Relaxed structures: Pd2CuIn4

One point defect at a time was put into Pd2CuIn4: Cu-on-Pd antisite; In vacancy (6-fold site). The perfect cell has 28 atoms. Its lattice was held, and the atoms relaxed.

Pd2CuIn4 (R-3m), relaxed in PBEsol:
{"group": "R-3m", "cell": {"a": 4.243, "c": 27.296}, "sites": [["Cu", "3a", 0, 0, 0], ["In", "6c", 0, 0, 0.1992], ["In", "6c", 0, 0, 0.3791], ["Pd", "6c", 0, 0, 0.0939]]}

A neutral Cu-on-Pd antisite in Pd2CuIn4 (R-3m), 28-atom cell, relaxed in r2SCAN:
{"group": "R3m", "cell": {"a": 8.538, "c": 27.489}, "sites": [["Cu", "3a", 0, 0, 0.5019], ["Cu", "3a", 0, 0, 0.5915], ["Cu", "9b", 0.1671, 0.3342, 0.8334], ["In", "3a", 0, 0, 0.1204], ["In", "3a", 0, 0, 0.301], ["In", "3a", 0, 0, 0.6991], ["In", "3a", 0, 0, 0.8791], ["In", "9b", 0.0014, 0.5007, 0.1214], ["In", "9b", 0.0015, 0.5007, 0.699], ["In", "9b", 0.0066, 0.5033, 0.2997], ["In", "9b", 0.1669, 0.3338, 0.2132], ["Pd", "3a", 0, 0, 0.4066], ["Pd", "9b", 0.0005, 0.5003, 0.5942], ["Pd", "9b", 0.0012, 0.5006, 0.406]]}

A neutral Cu-on-Pd antisite in Pd2CuIn4 (R-3m), 28-atom cell, relaxed in PBEsol:
{"group": "R3m", "cell": {"a": 8.485, "c": 27.296}, "sites": [["Cu", "3a", 0, 0, 0.5018], ["Cu", "3a", 0, 0, 0.5914], ["Cu", "9b", 0.1671, 0.3341, 0.8334], ["In", "3a", 0, 0, 0.1205], ["In", "3a", 0, 0, 0.301], ["In", "3a", 0, 0, 0.6992], ["In", "3a", 0, 0, 0.879], ["In", "9b", 0.0013, 0.5006, 0.1214], ["In", "9b", 0.0013, 0.5007, 0.699], ["In", "9b", 0.0069, 0.5035, 0.2997], ["In", "9b", 0.1667, 0.3334, 0.213], ["Pd", "3a", 0, 0, 0.4067], ["Pd", "9b", 0.0007, 0.5003, 0.5942], ["Pd", "9b", 0.0011, 0.5005, 0.406]]}

A neutral In vacancy (6-fold site) in Pd2CuIn4 (R-3m), 28-atom cell, relaxed in r2SCAN:
{"group": "R3m", "cell": {"a": 8.538, "c": 27.489}, "sites": [["Cu", "3a", 0, 0, 0.9998], ["Cu", "9b", 0.173, 0.346, 0.3337], ["In", "3a", 0, 0, 0.1966], ["In", "3a", 0, 0, 0.6159], ["In", "3a", 0, 0, 0.8016], ["In", "9b", 0.0013, 0.5007, 0.6228], ["In", "9b", 0.0037, 0.5018, 0.1999], ["In", "9b", 0.1677, 0.3353, 0.7129], ["In", "9b", 0.1705, 0.341, 0.132], ["Pd", "3a", 0, 0, 0.0947], ["Pd", "3a", 0, 0, 0.9052], ["Pd", "9b", 0.0075, 0.5037, 0.907], ["Pd", "9b", 0.1698, 0.3396, 0.4273]]}

A neutral In vacancy (6-fold site) in Pd2CuIn4 (R-3m), 28-atom cell, relaxed in PBEsol:
{"group": "R3m", "cell": {"a": 8.485, "c": 27.296}, "sites": [["Cu", "3a", 0, 0, 0.9999], ["Cu", "9b", 0.1723, 0.3445, 0.3337], ["In", "3a", 0, 0, 0.1966], ["In", "3a", 0, 0, 0.6165], ["In", "3a", 0, 0, 0.8015], ["In", "9b", 0.0009, 0.5004, 0.6227], ["In", "9b", 0.0033, 0.5016, 0.1999], ["In", "9b", 0.1674, 0.3347, 0.7129], ["In", "9b", 0.1703, 0.3405, 0.1322], ["Pd", "3a", 0, 0, 0.0946], ["Pd", "3a", 0, 0, 0.9055], ["Pd", "9b", 0.0071, 0.5036, 0.9069], ["Pd", "9b", 0.1693, 0.3385, 0.4272]]}
